Relaxed structures: H4CdZnO4

In H4CdZnO4, one Zn atom in 4 was replaced by Al or Cu. All runs used one cell of 40 atoms, in which the atoms and the lattice relaxed.

Al substituting for Zn in H4CdZnO4 (P2/m), 1 in 4, relaxed in r2SCAN+D3(BJ) (VASP):
{"group": "P-1", "cell": {"a": 7.389, "b": 7.497, "c": 8.013, "alpha": 110.89, "beta": 110.02, "gamma": 103.86}, "sites": [["Al", "1g", 0, 0.5, 0.5], ["Cd", "2i", 0.1477, 0.1463, 0.2514], ["Cd", "2i", 0.3557, 0.3615, 0.749], ["H", "2i", 0.0566, 0.6328, 0.2643], ["H", "2i", 0.0853, 0.9142, 0.4277], ["H", "2i", 0.111, 0.3111, 0.9815], ["H", "2i", 0.1905, 0.8919, 0.6671], ["H", "2i", 0.2794, 0.5707, 0.2803], ["H", "2i", 0.38, 0.6125, 0.5659], ["H", "2i", 0.397, 0.1891, 0.0241], ["H", "2i", 0.4501, 0.8818, 0.7692], ["O", "2i", 0.0111, 0.2092, 0.9909], ["O", "2i", 0.0646, 0.4434, 0.7285], ["O", "2i", 0.1399, 0.7869, 0.7037], ["O", "2i", 0.2206, 0.0313, 0.4909], ["O", "2i", 0.2569, 0.4834, 0.5062], ["O", "2i", 0.3448, 0.684, 0.2592], ["O", "2i", 0.4254, 0.0587, 0.2429], ["O", "2i", 0.4887, 0.2915, 0.0083], ["Zn", "1f", 0.5, 0, 0.5], ["Zn", "2i", 0.2509, 0.7455, 0.0087]]}

Al substituting for Zn in H4CdZnO4 (P2/m), 1 in 4, relaxed in rev-vdW-DF2 (VASP):
{"group": "P-1", "cell": {"a": 7.427, "b": 7.577, "c": 8.155, "alpha": 111.14, "beta": 109.92, "gamma": 103.71}, "sites": [["Al", "1g", 0, 0.5, 0.5], ["Cd", "2i", 0.1466, 0.1471, 0.2511], ["Cd", "2i", 0.3539, 0.3614, 0.748], ["H", "2i", 0.0554, 0.6307, 0.2642], ["H", "2i", 0.0826, 0.9167, 0.4242], ["H", "2i", 0.1131, 0.3096, 0.9849], ["H", "2i", 0.1841, 0.889, 0.6557], ["H", "2i", 0.2824, 0.5723, 0.285], ["H", "2i", 0.3825, 0.6122, 0.5679], ["H", "2i", 0.3979, 0.1885, 0.0198], ["H", "2i", 0.4484, 0.8834, 0.7676], ["O", "2i", 0.0105, 0.207, 0.9916], ["O", "2i", 0.0666, 0.4483, 0.7305], ["O", "2i", 0.1384, 0.7872, 0.6972], ["O", "2i", 0.2194, 0.0334, 0.4886], ["O", "2i", 0.2582, 0.4828, 0.5067], ["O", "2i", 0.3466, 0.6843, 0.2619], ["O", "2i", 0.4254, 0.0575, 0.2436], ["O", "2i", 0.4887, 0.2939, 0.006], ["Zn", "1f", 0.5, 0, 0.5], ["Zn", "2i", 0.2519, 0.744, 0.0141]]}

Cu substituting for Zn in H4CdZnO4 (P2/m), 1 in 4, spin-polarized, relaxed in r2SCAN+D3(BJ) (VASP) (doubtful: the result may have an error that comes from the set-up or the analysis):
40
Lattice="-4.5717 -0.1376 -5.7988 4.4883 0.0381 -5.7335 4.3973 -6.6087 -0.0259" pbc="T T T"
H 1.902 -2.13 -10.454
O 0.995 -1.797 -10.429
O -1.306 -0.319 -9.617
O 3.377 -3.445 -9.392
H 2.434 -3.527 -9.171
Cu 4.364 -5.007 -8.652
Zn -0.131 -1.736 -8.673
H 1.779 -6.647 -8.315
H 6.287 -6.498 -8.182
O 5.353 -6.567 -7.913
O 0.95 -3.288 -7.747
H 1.864 -3.064 -7.506
H 2.408 -5.036 -7.054
O 3.37 -4.976 -6.95
O -1.195 -1.634 -6.861
O 3.324 -1.592 -6.853
H 2.405 -1.291 -6.857
H -2.052 -1.179 -6.896
Cd -0.145 -6.744 -5.821
Cd 4.467 -6.644 -5.789
Cd -0.223 -3.387 -5.765
Cd 4.356 -3.293 -5.757
O 1.042 -1.793 -4.677
O 0.868 -5.077 -4.618
H 6.412 -5.137 -4.553
O 5.463 -4.961 -4.646
H 1.895 -2.256 -4.633
H 1.829 -5.124 -4.495
H 2.448 -0.602 -4.14
H -2.019 -0.477 -4.077
O -1.138 -0.165 -3.808
O 3.348 -3.358 -3.684
H 2.461 -3.409 -3.273
Zn 4.453 -4.901 -2.865
Zn -0.038 -1.674 -2.872
O 5.471 -6.515 -2.085
O 1.126 -3.104 -1.929
H 1.953 -2.7 -1.611
H 2.406 -4.774 -1.24
O 3.357 -4.921 -1.127

Cu substituting for Zn in H4CdZnO4 (P2/m), 1 in 4, spin-polarized, relaxed in rev-vdW-DF2 (VASP) (doubtful: the result may have an error that comes from the set-up or the analysis):
40
Lattice="-4.6392 -0.2156 -5.8598 4.5161 0.0737 -5.7638 4.3619 -6.6744 -0.0345" pbc="T T T"
H 1.823 -2.247 -10.6
O 0.921 -1.872 -10.531
O -1.403 -0.378 -9.711
O 3.367 -3.501 -9.456
H 2.405 -3.598 -9.274
Cu 4.323 -5.088 -8.721
Zn -0.197 -1.771 -8.736
H 1.671 -6.782 -8.427
H 6.215 -6.618 -8.327
O 5.286 -6.671 -7.987
O 0.912 -3.34 -7.798
H 1.843 -3.112 -7.587
H 2.373 -5.077 -7.088
O 3.347 -5.021 -6.996
O -1.236 -1.669 -6.899
O 3.329 -1.565 -6.885
H 2.394 -1.274 -6.909
H -2.104 -1.209 -6.932
Cd -0.277 -6.874 -5.889
Cd 4.393 -6.719 -5.817
Cd -0.249 -3.449 -5.792
Cd 4.332 -3.311 -5.805
O 0.794 -5.22 -4.669
O 5.415 -5.016 -4.683
H 1.882 -2.294 -4.662
O 1.012 -1.835 -4.716
H 6.372 -5.232 -4.603
H 1.749 -5.404 -4.516
H -2.076 -0.722 -4.192
H 2.444 -0.636 -4.197
O -1.26 -0.269 -3.874
O 3.358 -3.343 -3.692
H 2.459 -3.436 -3.284
Zn -0.058 -1.672 -2.886
Zn 4.516 -4.837 -2.838
O 5.422 -6.551 -2.12
O 1.12 -3.11 -1.933
H 1.933 -2.668 -1.595
H 2.414 -4.741 -1.265
O 3.372 -4.902 -1.117
